LaThAg4 (P6/mmm)

LaThAg4 was modelled from ThAg2 (P6/mmm) by making a 1 + 1 superlattice of Th and La (0001) planes.

Our DFT code relaxed the cell in r2SCAN, with our DFT code's soft PAW datasets, plane waves to 500 eV, Gaussian smearing of 0.1 eV. A copy was also relaxed with PBEsol (our DFT code), the machine-learned potential PET-OMat-S and r2SCAN+D3(BJ) (our DFT code).

Computing times, on virtual CPUs of a shared Intel Xeon (Granite Rapids) server
Method | k-points | One run
r2SCAN (our DFT code) | 9×9×6 | 91 s on 1 CPU
r2SCAN (VASP) | 9×9×6 | not given
PBEsol (our DFT code) | 9×9×6 | 62 s on 1 CPU
r2SCAN+D3(BJ) (our DFT code) | 9×9×6 | 53 s on 1 CPU
PET-OMat-S | n/a | under 1 s on 1 CPU
One run is the wall time to compute the 6-atom cell from scratch, at fixed geometry with those k-points, plus any analysis of its bands, orbitals and charges, which differs between methods.

The density of states is a broadened average over interpolated bands, and can be 20% or more from the value at the Fermi level itself.

{"space_group": "P6/mmm (No. 191)", "abc_angstrom": [4.856, 4.856, 6.962], "angles": [90, 90, 120], "sites": [["Ag", "4h", 0.3333, 0.6667, 0.2658], ["La", "1a", 0, 0, 0], ["Th", "1b", 0, 0, 0.5]]}

Property | r2SCAN | PBEsol | PET-OMat-S | r2SCAN+D3(BJ)
Formation energy (eV/atom) | −0.208 | −0.212 | −0.233 | −0.189
Volume per atom (Å³) | 23.69 | 22.61 | 24.09 | 23.09
Bulk modulus (GPa) | 69 | 74 | 65 | n/a
Density of states within 0.4 eV of E_F (states/eV per atom) | 0.76 | 0.77 | n/a | 0.74
Shear modulus (GPa) | 24 | 28 | 22 | n/a
Debye temperature from elasticity (K) | 185 | 199 | 179 | n/a

It has no band gap in r2SCAN.

At 0 K, PBEsol finds no imaginary vibration at the zone centre.